Relaxed structures: Mg2SnGeN4

The amount of Cu in Mg2SnGeN4 was varied, by putting it in place of one Mg atom (site 1 of 2) in cells of 32 and 16 atoms. In each cell the atoms and the lattice relaxed.

Cu substituting for Mg (site 1 of 2) in Mg2SnGeN4 (Pc), 12.5% Cu, spin-polarized, relaxed in PBEsol (VASP):
32
Lattice="-5.3559 -5.6934 0.0017 5.3043 -5.6451 -0.0054 5.3258 0.0263 6.7409" pbc="T T T"
Mg -0.11 -10.423 0.839
N 4.486 -6.663 0.827
Ge -2.711 -6.645 0.844
N -0.845 -6.617 0.826
Ge 2.62 -6.632 0.841
N 2.041 -4.847 0.849
Cu -0.035 -4.716 0.825
N -3.336 -4.894 0.857
N 2.041 -7.504 2.399
N 2.059 -1.816 2.405
Sn 2.627 -9.486 2.49
Mg -0.058 -7.474 2.534
Mg 5.273 -7.524 2.515
Sn 2.622 -3.792 2.521
N -0.589 -3.919 2.634
N 4.702 -3.804 2.655
Mg 2.607 -6.572 4.208
N 4.707 -6.446 4.2
Ge -0.011 -4.704 4.236
Ge 5.322 -4.681 4.187
N 1.853 -4.645 4.214
N 7.184 -4.619 4.184
Mg 2.634 -0.899 4.22
N -0.624 -6.469 4.252
N 4.675 -9.454 5.764
N 4.744 -3.867 5.783
Sn 5.282 -7.474 5.893
Mg 2.636 -3.832 5.932
Mg 7.935 -3.781 5.899
Sn 5.314 -1.868 5.908
N 2.027 -7.469 6.027
N 7.359 -7.457 6.026

Cu substituting for Mg (site 1 of 2) in Mg2SnGeN4 (Pc), 25% Cu, spin-polarized, relaxed in PBEsol (VASP):
16
Lattice="-5.3072 -0.0418 -0.0006 -0.0446 -5.6588 -0.0038 0.0009 0.0045 6.7387" pbc="T T T"
Cu -0.095 -4.705 0.826
Ge -2.687 -0.989 0.843
N -0.826 -0.961 0.829
N -3.357 -4.881 0.851
N -3.251 -1.857 2.403
Sn -2.687 -3.836 2.498
Mg -0.032 -1.829 2.516
N -0.602 -3.863 2.641
Ge -5.317 -4.747 4.207
N -3.459 -4.674 4.196
Mg -2.679 -0.941 4.212
N -0.587 -0.804 4.226
N -0.607 -3.85 5.774
Mg -2.707 -3.853 5.919
Sn -0.021 -1.855 5.908
N -3.258 -1.84 6.027
